Relaxed structures: SnSi5CGe5

One point defect at a time was put into SnSi5CGe5: Si vacancy (site 4 of 5); Ge-on-Si antisite (site 5 of 5). The perfect cell has 36 atoms. Its lattice was held, and the atoms relaxed.

SnSi5CGe5 (Cm), relaxed in r2SCAN:
{"group": "Cm", "cell": {"a": 16.768, "b": 3.822, "c": 7.739, "beta": 103.01}, "sites": [["C", "2a", 0.4202, 0, 0.9805], ["Ge", "2a", 0.071, 0, 0.8031], ["Ge", "2a", 0.0844, 0, 0.2766], ["Ge", "2a", 0.237, 0.5, 0.6289], ["Ge", "2a", 0.2595, 0.5, 0.1141], ["Ge", "2a", 0.4222, 0, 0.4426], ["Si", "2a", 0.0067, 0, 0.4974], ["Si", "2a", 0.1572, 0.5, 0.8446], ["Si", "2a", 0.172, 0.5, 0.3206], ["Si", "2a", 0.3467, 0, 0.1384], ["Si", "2a", 0.4802, 0.5, 0.0027], ["Sn", "2a", 0.3427, 0, 0.7003]]}

SnSi5CGe5 (started in Cm), relaxed in PBEsol (doubtful: it relaxed to a cell whose proportions differ from the given one's by over 8%):
36
Lattice="1.7528 -3.8028 -7.5262 8.3739 5.7043 0.0113 8.3739 -5.7043 0.0113" pbc="T T T"
Si 9.753 -5.704 -7.496
Si 18.126 -3.803 -7.485
Si 9.753 -1.901 -7.496
Ge 5.914 -5.704 -6.666
Ge 14.288 -3.803 -6.655
Ge 5.914 -1.901 -6.666
Si 7.332 -3.803 -6.484
Si 15.705 -1.901 -6.472
Si 7.332 0 -6.484
Ge 11.055 -5.704 -5.449
Ge 11.055 -1.901 -5.449
Ge 11.055 1.901 -5.449
Si 12.457 -3.803 -5.111
Si 4.083 -1.901 -5.122
Si 12.457 0 -5.111
Ge 8.055 -3.803 -4.189
Ge 16.428 -1.901 -4.178
Ge 8.055 0 -4.189
Si 9.385 -5.704 -3.766
Si 9.385 -1.901 -3.766
Si 9.385 1.901 -3.766
Ge 12.974 -3.803 -2.777
Ge 4.6 -1.902 -2.789
Ge 12.974 0 -2.777
Sn 6.281 -3.803 -2.236
Sn 14.655 -1.902 -2.225
Sn 6.281 0 -2.236
Ge 9.884 -1.901 -1.453
Ge 1.51 0 -1.464
Ge 9.884 1.902 -1.453
Si 2.891 -1.901 -1.153
Si 11.265 -3.803 -1.142
Si 11.265 0 -1.142
C 7.089 -3.803 -0.134
C 7.089 0 -0.134
C 7.089 3.803 -0.134

A neutral Si vacancy (site 4 of 5) in SnSi5CGe5 (Cm), 36-atom cell, relaxed in r2SCAN:
35
Lattice="1.7535 -3.8221 -7.5378 8.384 5.7331 0.013 8.384 -5.7331 0.013" pbc="T T T"
Si 9.8 -5.724 -7.51
Si 18.172 -3.794 -7.491
Si 9.821 -1.957 -7.522
Ge 5.791 -5.732 -6.654
Ge 14.319 -3.804 -6.664
Ge 5.918 -1.886 -6.595
Si 7.284 -3.843 -6.506
Si 15.722 -1.883 -6.428
Si 7.399 0.044 -6.421
Ge 11.076 -5.677 -5.432
Ge 11.065 -1.907 -5.435
Ge 10.685 2.041 -5.256
Si 12.502 -3.789 -5.098
Si 3.99 -1.922 -5.116
Si 12.288 0.113 -5.073
Ge 8.009 -3.84 -4.202
Ge 16.796 -2.139 -4.22
Ge 8.347 0.247 -4.065
Si 9.385 -5.733 -3.769
Si 9.35 -1.908 -3.782
Ge 13.057 -3.831 -2.767
Ge 4.573 -1.902 -2.804
Ge 13.03 -0.064 -2.802
Sn 6.233 -3.818 -2.259
Sn 14.824 -1.967 -2.308
Sn 6.353 -0.031 -2.297
Ge 9.77 1.784 -1.718
Ge 9.936 -1.951 -1.475
Ge 1.563 -0.003 -1.455
Si 2.805 -2.023 -1.223
Si 11.288 -0.017 -1.179
Si 11.348 -3.826 -1.12
C 7.043 -3.754 -0.158
C 7.055 -0.031 -0.136
C 7.088 3.819 -0.144

A neutral Si vacancy (site 4 of 5) in SnSi5CGe5 (Cm), 36-atom cell, relaxed in PBEsol (doubtful: it relaxed to a cell whose proportions differ from the given one's by over 8%):
35
Lattice="1.7528 -3.8028 -7.5262 8.3739 5.7043 0.0113 8.3739 -5.7043 0.0113" pbc="T T T"
Si 9.771 -5.709 -7.498
Si 18.129 -3.788 -7.472
Ge 14.29 -3.784 -6.686
Ge 5.846 -5.731 -6.632
Ge 5.902 -1.893 -6.58
Si 7.302 -3.827 -6.513
Si 15.742 -1.909 -6.379
Si 7.375 0.034 -6.432
Ge 11.065 -1.914 -5.459
Ge 11.049 -5.693 -5.423
Ge 10.674 1.913 -5.225
Si 12.484 -3.804 -5.105
Si 3.966 -1.975 -5.101
Si 12.328 0.082 -5.099
Ge 8.004 -3.823 -4.198
Ge 8.399 0.346 -4.15
Ge 16.782 -2.228 -4.117
Si 9.337 -1.866 -3.81
Si 9.362 -5.737 -3.744
Ge 13.029 -3.807 -2.766
Ge 4.572 -1.852 -2.79
Ge 12.959 -0.047 -2.79
Sn 14.792 -1.912 -2.286
Sn 6.423 -0.001 -2.309
Sn 6.236 -3.797 -2.23
Ge 9.709 1.891 -1.794
Ge 9.895 -1.909 -1.489
Ge 1.552 0.011 -1.426
Si 2.822 -1.99 -1.179
Si 11.199 0.062 -1.192
Si 11.317 -3.78 -1.113
C 7.058 -3.776 -0.13
C 7.074 -0.023 -0.143
C 7.077 3.792 -0.141
Si 8.039 1.894 -0.007

A neutral Ge-on-Si antisite (site 5 of 5) in SnSi5CGe5 (Cm), 36-atom cell, relaxed in r2SCAN:
36
Lattice="1.7535 -3.8221 -7.5378 8.384 5.7331 0.013 8.384 -5.7331 0.013" pbc="T T T"
Si 9.811 -5.713 -7.514
Si 18.184 -3.821 -7.493
Si 9.813 -1.931 -7.517
Ge 5.872 -5.779 -6.67
Ge 14.295 -3.821 -6.657
Ge 5.871 -1.866 -6.675
Ge 7.287 -3.822 -6.455
Si 15.715 -1.915 -6.465
Si 7.331 0.004 -6.494
Ge 11.059 -5.723 -5.437
Ge 11.062 -1.921 -5.44
Ge 11.067 1.912 -5.441
Si 12.465 -3.823 -5.1
Si 4.06 -1.901 -5.112
Si 12.444 -0.008 -5.098
Ge 16.444 -1.913 -4.174
Ge 8.058 -0.002 -4.204
Ge 8.068 -3.822 -4.137
Si 9.381 -5.738 -3.767
Si 9.38 -1.904 -3.774
Si 9.377 1.907 -3.782
Ge 13.016 -3.825 -2.777
Ge 4.627 -1.903 -2.791
Ge 13.013 -0.003 -2.778
Sn 6.285 0 -2.262
Sn 6.262 -3.819 -2.234
Sn 14.659 -1.913 -2.238
Ge 9.928 -1.905 -1.474
Ge 1.537 -0.002 -1.477
Ge 9.925 1.907 -1.481
Si 11.289 -3.82 -1.166
Si 2.906 -1.915 -1.174
Si 11.301 0.001 -1.153
C 7.129 -0.001 -0.172
C 7.081 -3.812 -0.131
C 7.085 3.814 -0.143

A neutral Ge-on-Si antisite (site 5 of 5) in SnSi5CGe5 (Cm), 36-atom cell, relaxed in PBEsol (doubtful: it relaxed to a cell whose proportions differ from the given one's by over 8%):
36
Lattice="1.7528 -3.8028 -7.5262 8.3739 5.7043 0.0113 8.3739 -5.7043 0.0113" pbc="T T T"
Si 9.763 -5.688 -7.506
Si 18.124 -3.803 -7.486
Si 9.765 -1.918 -7.51
Ge 5.88 -5.753 -6.664
Ge 14.296 -3.801 -6.653
Ge 5.878 -1.853 -6.67
Ge 7.292 -3.803 -6.452
Si 15.714 -1.905 -6.463
Si 7.339 0.004 -6.493
Ge 11.046 -5.693 -5.45
Ge 11.049 -1.913 -5.453
Ge 11.054 1.902 -5.453
Si 12.462 -3.804 -5.109
Si 4.065 -1.891 -5.117
Si 12.439 -0.009 -5.104
Ge 16.431 -1.901 -4.172
Ge 8.054 -0.001 -4.204
Ge 8.066 -3.801 -4.132
Si 9.39 -5.708 -3.756
Si 9.389 -1.892 -3.764
Si 9.384 1.897 -3.774
Ge 12.981 -3.808 -2.779
Ge 4.602 -1.893 -2.789
Ge 12.979 -0.005 -2.776
Sn 6.269 -3.8 -2.219
Sn 14.657 -1.906 -2.226
Sn 6.294 0 -2.249
Ge 9.893 -1.895 -1.456
Ge 1.512 -0.002 -1.456
Ge 9.89 1.897 -1.466
Si 11.262 -3.801 -1.155
Si 2.889 -1.906 -1.161
Si 11.275 0.002 -1.14
C 7.132 0 -0.169
C 7.091 -3.789 -0.128
C 7.095 3.79 -0.141
